Rh2Au2CS (P4mm)

This crystal was built from Rh2Au2CSe (P4mm; itself made from RhNiP by substitution) by replacing Se by S.

The geometry is from rev-vdW-DF2 (VASP, 520 eV cutoff) under symmetry constraints.

Computing times, on virtual CPUs of a shared server
Method | k-points | One run
rev-vdW-DF2 (VASP) | 11×11×5 | 2 min on 1 CPU
One run is the wall time to compute the 6-atom cell from scratch, at fixed geometry with those k-points, plus any analysis of its bands, orbitals and charges, which differs between methods.

A machine-learned potential finds that this structure, once disturbed, distorts and gains at least 434 meV per atom. The density of states is a broadened average over interpolated bands, and can be 20% or more from the value at the Fermi level itself. The formation energy's elemental references include diamond-cubic C and the S8 molecule.

The crystal is tetragonal (P4mm). Its primitive cell in JSON:
{"lattice_angstrom": [[3.6169, 0.0, 0.0], [0.0, 3.6169, 0.0], [0.0, 0.0, 7.2907]], "species": ["C", "S", "Rh", "Rh", "Au", "Au"], "fractional": [[0.5, 0.5, 0.3233], [0.0, 0.0, 0.6677], [0.0, 0.0, 0.3652], [0.5, 0.5, 0.5694], [0.0, 0.5, 0.0372], [0.5, 0.0, 0.0372]]}

Method | Formation energy (eV/atom) | Volume per atom (Å³) | Density of states at E_F (states/eV per atom)
rev-vdW-DF2 | 0.657 | 15.90 | 0.40

It has no band gap in rev-vdW-DF2.

In rev-vdW-DF2 it is unstable against its elements.